Computed properties of MoWAl (Cmcm)

This crystal was derived from VWAl (Cmcm) by replacing V by Mo.

r2SCAN: meta-GGA DFT, gave the structure
HSE06: hybrid DFT, relaxed for itself

Computing times, on virtual CPUs of a shared AMD EPYC server
Method | k-points | One run
r2SCAN | 12×9×12 | 78 s on 1 CPU
r2SCAN+SOC | 12×9×12 | 74 s on 2 CPUs
HSE06 | 10×7×10 | 32 s on 8 CPUs
One run is the wall time to compute the 6-atom cell from scratch, at fixed geometry with those k-points, plus any analysis of its bands, orbitals and charges, which differs between methods.

The plasma energy is the unscreened one, from the bands' slopes on the Fermi surface, which was sampled on a fine grid of its own, and not on the k-mesh. It is not the plasmon's energy, which is shifted by transitions between bands. Among metals that have been measured, Drude fits to optical data mostly come within 10% of such values for simple and noble metals. They are up to about 40% lower for transition metals and their compounds, and lower still for strongly correlated ones. The mean over directions is a root mean square. Spin-orbit coupling can matter with W: in tests on metals with 5d elements, it lowered the plasma energy by 5% typically and 17% at most. The product ρλ of resistivity and mean free path follows from the Fermi surface alone, which was sampled on a fine grid of its own, and not on the k-mesh. It assumes one mean free path λ for all electrons, and gives neither ρ nor λ by itself. The smaller it is, the less resistivity a thin film's or wire's surfaces add. As a guide to real films it is rough: among metals that have been measured, fits to resistivity against thickness match it for some, and are larger for most, at times tenfold. The mean over directions is a harmonic one. Spin-orbit coupling can matter with W: in tests on W and Pt, it raised ρλ by 10 to 25%. HSE06 tends to make a metal's bands too wide and its moments too large, so a GGA is often nearer to measurement.

Property | Method and value
Formation energy (eV/atom) | r2SCAN gives −0.047, HSE06 gives −0.033
Volume per atom (Å³) | r2SCAN gives 15.43, HSE06 gives 15.32
Drude plasma energy (mean over directions), in eV | r2SCAN gives 5.63
Resistivity times mean free path, ρλ (mean over directions), in 10⁻¹⁶ Ω m² | r2SCAN gives 10.3

It has no band gap in r2SCAN, and the states at the Fermi level are mainly W d and Mo d. It has none in HSE06 either.

At 0 K, PBEsol in a DFT program finds it unstable, with imaginary vibration at the zone centre (down to 58i cm⁻¹).

Orthorhombic, Cmcm (No. 63), with a = 3.174 Å, b = 13.039 Å, c = 4.474 Å
Al 4c (0, 0.2506, 1/4)
Mo 4c (0, 0.0844, 3/4)
W 4c (0, 0.5833, 1/4)